Relaxed structures: GaAl5N6

In GaAl5N6, one Al atom in 20 (site 3 of 5) was replaced by Mg, Sc or Ge. All runs used one cell of 48 atoms, in which the atoms and the lattice relaxed.

Mg substituting for Al (site 3 of 5) in GaAl5N6 (P3m1), 1 in 20, spin-polarized, relaxed in PBEsol (VASP):
{"group": "P3m1", "cell": {"a": 6.262, "c": 15.142}, "sites": [["Al", "1a", 0, 0, 0.1696], ["Al", "1a", 0, 0, 0.828], ["Al", "1b", "1/3", "2/3", 0.3341], ["Al", "1b", "1/3", "2/3", 0.6657], ["Al", "3d", 0.0001, 0.5, 0.5007], ["Al", "3d", 0.0006, 0.5003, 0.1684], ["Al", "3d", 0.3332, 0.1666, 0.6667], ["Al", "3d", 0.3362, 0.1681, 0.3335], ["Al", "3d", 0.5001, 0.0002, 0.8306], ["Ga", "1b", "1/3", "2/3", 0.0006], ["Ga", "3d", 0.3324, 0.1662, 0.0004], ["Mg", "1a", 0, 0, 0.5015], ["N", "1a", 0, 0, 0.2954], ["N", "1a", 0, 0, 0.6358], ["N", "1a", 0, 0, 0.9553], ["N", "1b", "1/3", "2/3", 0.1294], ["N", "1b", "1/3", "2/3", 0.4606], ["N", "1b", "1/3", "2/3", 0.792], ["N", "3d", 0, 0.5, 0.6269], ["N", "3d", 0.0002, 0.5001, 0.9567], ["N", "3d", 0.0015, 0.5008, 0.2933], ["N", "3d", 0.3328, 0.1664, 0.1299], ["N", "3d", 0.3359, 0.1679, 0.793], ["N", "3d", 0.3534, 0.1767, 0.4574]]}

Sc substituting for Al (site 3 of 5) in GaAl5N6 (P3m1), 1 in 20, relaxed in PBEsol (VASP):
{"group": "P3m1", "cell": {"a": 6.283, "c": 15.108}, "sites": [["Al", "1a", 0, 0, 0.1697], ["Al", "1a", 0, 0, 0.8295], ["Al", "1b", "1/3", "2/3", 0.3335], ["Al", "1b", "1/3", "2/3", 0.6654], ["Al", "3d", 0.0001, 0.5001, 0.8316], ["Al", "3d", 0.0008, 0.5004, 0.1679], ["Al", "3d", 0.3358, 0.1679, 0.6677], ["Al", "3d", 0.3379, 0.169, 0.3323], ["Al", "3d", 0.501, 0.0019, 0.4993], ["Ga", "1b", "1/3", "2/3", 0.0004], ["Ga", "3d", 0.3324, 0.1662, 0.0004], ["N", "1a", 0, 0, 0.2969], ["N", "1a", 0, 0, 0.6353], ["N", "1a", 0, 0, 0.9561], ["N", "1b", "1/3", "2/3", 0.13], ["N", "1b", "1/3", "2/3", 0.4607], ["N", "1b", "1/3", "2/3", 0.792], ["N", "3d", 0.0001, 0.5, 0.9574], ["N", "3d", 0.0017, 0.5008, 0.2935], ["N", "3d", 0.3326, 0.1663, 0.1308], ["N", "3d", 0.3357, 0.1678, 0.7933], ["N", "3d", 0.3529, 0.1765, 0.457], ["N", "3d", 0.5002, 0.0003, 0.6263], ["Sc", "1a", 0, 0, 0.4982]]}

Ge substituting for Al (site 3 of 5) in GaAl5N6 (P3m1), 1 in 20, relaxed in PBEsol (VASP):
{"group": "P3m1", "cell": {"a": 6.269, "c": 15.135}, "sites": [["Al", "1a", 0, 0, 0.1696], ["Al", "1a", 0, 0, 0.8304], ["Al", "1b", "1/3", "2/3", 0.3332], ["Al", "1b", "1/3", "2/3", 0.6659], ["Al", "3d", 0, 0.5, 0.8316], ["Al", "3d", 0.0002, 0.5001, 0.4999], ["Al", "3d", 0.001, 0.5005, 0.1682], ["Al", "3d", 0.3366, 0.1683, 0.6672], ["Al", "3d", 0.3372, 0.1686, 0.3324], ["Ga", "1b", "1/3", "2/3", 0.0003], ["Ga", "3d", 0.3328, 0.1664, 0.0006], ["Ge", "1a", 0, 0, 0.4999], ["N", "1a", 0, 0, 0.2962], ["N", "1a", 0, 0, 0.6308], ["N", "1a", 0, 0, 0.9562], ["N", "1b", "1/3", "2/3", 0.1298], ["N", "1b", "1/3", "2/3", 0.4604], ["N", "1b", "1/3", "2/3", 0.7916], ["N", "3d", 0.002, 0.501, 0.294], ["N", "3d", 0.3329, 0.1665, 0.1309], ["N", "3d", 0.3346, 0.1673, 0.7921], ["N", "3d", 0.3428, 0.1714, 0.4589], ["N", "3d", 0.5001, 0.0001, 0.9569], ["N", "3d", 0.5001, 0.0002, 0.6258]]}
